Relaxed structures: Mn2FeGa

Films of Mn2FeGa with (110) faces were cut to different thicknesses. Each has the bulk's composition, and bare surfaces. The in-plane lattice was held at the bulk's, and all atoms relaxed.

The (110) surface of Mn2FeGa (F-43m), 6.0 Å film, spin-polarized, relaxed in PBEsol (doubtful):
12
Lattice="5.6702 0 0 0 4.0094 0 0 0 17.0094" pbc="T T F"
Ga 1.372 0 6.281
Mn 2.885 2.005 6.352
Mn 4.292 0 6.634
Fe 0.041 2.005 6.665
Mn 0.008 0 8.505
Fe 2.716 0 8.505
Mn 1.474 2.005 8.505
Ga 4.139 2.005 8.505
Fe 0.041 2.005 10.344
Mn 4.292 0 10.376
Ga 1.372 0 10.729
Mn 2.885 2.005 10.657

The (110) surface of Mn2FeGa (F-43m), 8.0 Å film, spin-polarized, relaxed in PBEsol (doubtful):
16
Lattice="5.6702 0 0 0 4.0094 0 0 0 19.0142" pbc="T T F"
Ga 1.341 0 6.203
Mn 2.789 2.005 6.523
Mn 4.313 0 6.58
Fe 0.05 2.005 6.652
Fe 2.819 0 8.379
Mn 0.055 0 8.47
Mn 1.387 2.005 8.636
Ga 4.257 2.005 8.557
Mn 4.222 0 10.379
Ga 1.422 0 10.457
Mn 2.89 2.005 10.544
Fe 5.654 2.005 10.635
Fe 2.885 0 12.362
Mn 1.478 2.005 12.434
Mn 5.624 0 12.491
Ga 4.176 2.005 12.811
